Relaxed structures: BaCuSb

Superlattices of BaCuSb and BaAgSb were built with (0001) interfaces. Each has n planes of Cu and then n of Ag, and n was varied. Each stands free: its atoms and lattice relaxed, so the two kinds of layer share one in-plane lattice. The two pure crystals are given unstrained, in the same structure.

BaCuSb (P63/mmc), relaxed in r2SCAN (VASP):
{"group": "P6_3/mmc", "cell": {"a": 4.601, "c": 9.576}, "sites": [["Ba", "2a", 0, 0, 0], ["Cu", "2c", "1/3", "2/3", 0.25], ["Sb", "2d", "1/3", "2/3", 0.75]]}

BaCuSb (P63/mmc), relaxed in PBEsol (VASP):
{"group": "P6_3/mmc", "cell": {"a": 4.545, "c": 9.409}, "sites": [["Ba", "2a", 0, 0, 0], ["Cu", "2c", "1/3", "2/3", 0.25], ["Sb", "2d", "1/3", "2/3", 0.75]]}

BaCuSb (P63/mmc), relaxed in WC (GPAW):
{"group": "P6_3/mmc", "cell": {"a": 4.54, "c": 9.48}, "sites": [["Ba", "2a", 0, 0, 0], ["Cu", "2c", "1/3", "2/3", 0.25], ["Sb", "2d", "1/3", "2/3", 0.75]]}

BaCuSb (P63/mmc), relaxed in SOGGA (VASP):
{"group": "P6_3/mmc", "cell": {"a": 4.52, "c": 9.389}, "sites": [["Ba", "2a", 0, 0, 0], ["Cu", "2c", "1/3", "2/3", 0.25], ["Sb", "2d", "1/3", "2/3", 0.75]]}

BaCuSb (P63/mmc), relaxed in revPBE0 (VASP):
{"group": "P6_3/mmc", "cell": {"a": 4.663, "c": 9.552}, "sites": [["Ba", "2a", 0, 0, 0], ["Cu", "2c", "1/3", "2/3", 0.25], ["Sb", "2d", "1/3", "2/3", 0.75]]}

BaCuSb (P63/mmc), relaxed in PBEsol+D3(BJ) (SIESTA):
{"group": "P6_3/mmc", "cell": {"a": 4.529, "c": 9.113}, "sites": [["Ba", "2a", 0, 0, 0], ["Cu", "2c", "1/3", "2/3", 0.25], ["Sb", "2d", "1/3", "2/3", 0.75]]}

Ba2CuAgSb2 (P-6m2), 1 + 1 superlattice, relaxed in r2SCAN (VASP):
{"group": "P-6m2", "cell": {"a": 4.745, "c": 9.433}, "sites": [["Ag", "1a", 0, 0, 0], ["Ba", "2i", "2/3", "1/3", 0.2519], ["Cu", "1d", "1/3", "2/3", 0.5], ["Sb", "1b", 0, 0, 0.5], ["Sb", "1c", "1/3", "2/3", 0]]}

Ba2CuAgSb2 (P-6m2), 1 + 1 superlattice, relaxed in PBEsol (VASP):
{"group": "P-6m2", "cell": {"a": 4.686, "c": 9.246}, "sites": [["Ag", "1a", 0, 0, 0], ["Ba", "2i", "2/3", "1/3", 0.2525], ["Cu", "1d", "1/3", "2/3", 0.5], ["Sb", "1b", 0, 0, 0.5], ["Sb", "1c", "1/3", "2/3", 0]]}

Ba2CuAgSb2 (P-6m2), 1 + 1 superlattice, relaxed in WC (GPAW):
{"group": "P-6m2", "cell": {"a": 4.689, "c": 9.283}, "sites": [["Ag", "1a", 0, 0, 0], ["Ba", "2i", "2/3", "1/3", 0.2525], ["Cu", "1d", "1/3", "2/3", 0.5], ["Sb", "1b", 0, 0, 0.5], ["Sb", "1c", "1/3", "2/3", 0]]}

Ba2CuAgSb2 (P-6m2), 1 + 1 superlattice, relaxed in SOGGA (VASP):
{"group": "P-6m2", "cell": {"a": 4.669, "c": 9.177}, "sites": [["Ag", "1a", 0, 0, 0], ["Ba", "2i", "2/3", "1/3", 0.2525], ["Cu", "1d", "1/3", "2/3", 0.5], ["Sb", "1b", 0, 0, 0.5], ["Sb", "1c", "1/3", "2/3", 0]]}

Ba2CuAgSb2 (P-6m2), 1 + 1 superlattice, relaxed in revPBE0 (VASP):
{"group": "P-6m2", "cell": {"a": 4.792, "c": 9.468}, "sites": [["Ag", "1a", 0, 0, 0], ["Ba", "2i", "2/3", "1/3", 0.2519], ["Cu", "1d", "1/3", "2/3", 0.5], ["Sb", "1b", 0, 0, 0.5], ["Sb", "1c", "1/3", "2/3", 0]]}

Ba2CuAgSb2 (P-6m2), 1 + 1 superlattice, relaxed in HSE06 (VASP):
{"group": "P-6m2", "cell": {"a": 4.765, "c": 9.401}, "sites": [["Ag", "1a", 0, 0, 0], ["Ba", "2i", "2/3", "1/3", 0.252], ["Cu", "1d", "1/3", "2/3", 0.5], ["Sb", "1b", 0, 0, 0.5], ["Sb", "1c", "1/3", "2/3", 0]]}

Ba2CuAgSb2 (P-6m2), 1 + 1 superlattice, relaxed in PBEsol+D3(BJ) (SIESTA):
{"group": "P-6m2", "cell": {"a": 4.678, "c": 8.905}, "sites": [["Ag", "1a", 0, 0, 0], ["Ba", "2i", "2/3", "1/3", 0.2526], ["Cu", "1d", "1/3", "2/3", 0.5], ["Sb", "1b", 0, 0, 0.5], ["Sb", "1c", "1/3", "2/3", 0]]}

Ba2CuAgSb2 (P-3m1), 2 + 2 superlattice, relaxed in PBEsol (VASP):
{"group": "P-3m1", "cell": {"a": 4.686, "c": 18.494}, "sites": [["Ag", "2d", "1/3", "2/3", 0.8736], ["Ba", "1a", 0, 0, 0], ["Ba", "1b", 0, 0, 0.5], ["Ba", "2c", 0, 0, 0.2527], ["Cu", "2d", "1/3", "2/3", 0.3764], ["Sb", "2d", "1/3", "2/3", 0.126], ["Sb", "2d", "1/3", "2/3", 0.6239]]}

Ba2CuAgSb2 (P-3m1), 2 + 2 superlattice, relaxed in HSE06 (VASP):
{"group": "P-3m1", "cell": {"a": 4.765, "c": 18.783}, "sites": [["Ag", "2d", "1/3", "2/3", 0.8739], ["Ba", "1a", 0, 0, 0], ["Ba", "1b", 0, 0, 0.5], ["Ba", "2c", 0, 0, 0.252], ["Cu", "2d", "1/3", "2/3", 0.3762], ["Sb", "2d", "1/3", "2/3", 0.126], ["Sb", "2d", "1/3", "2/3", 0.624]]}

BaAgSb (P63/mmc), relaxed in r2SCAN (VASP):
{"group": "P6_3/mmc", "cell": {"a": 4.861, "c": 9.327}, "sites": [["Ag", "2c", "1/3", "2/3", 0.25], ["Ba", "2a", 0, 0, 0], ["Sb", "2d", "1/3", "2/3", 0.75]]}

BaAgSb (P63/mmc), relaxed in SOGGA (VASP):
{"group": "P6_3/mmc", "cell": {"a": 4.779, "c": 9.059}, "sites": [["Ag", "2c", "1/3", "2/3", 0.25], ["Ba", "2a", 0, 0, 0], ["Sb", "2d", "1/3", "2/3", 0.75]]}

BaAgSb (P63/mmc), relaxed in revPBE0 (VASP):
{"group": "P6_3/mmc", "cell": {"a": 4.898, "c": 9.386}, "sites": [["Ag", "2c", "1/3", "2/3", 0.25], ["Ba", "2a", 0, 0, 0], ["Sb", "2d", "1/3", "2/3", 0.75]]}

BaAgSb (P63/mmc), relaxed in HSE06 (VASP):
{"group": "P6_3/mmc", "cell": {"a": 4.869, "c": 9.31}, "sites": [["Ag", "2c", "1/3", "2/3", 0.25], ["Ba", "2a", 0, 0, 0], ["Sb", "2d", "1/3", "2/3", 0.75]]}
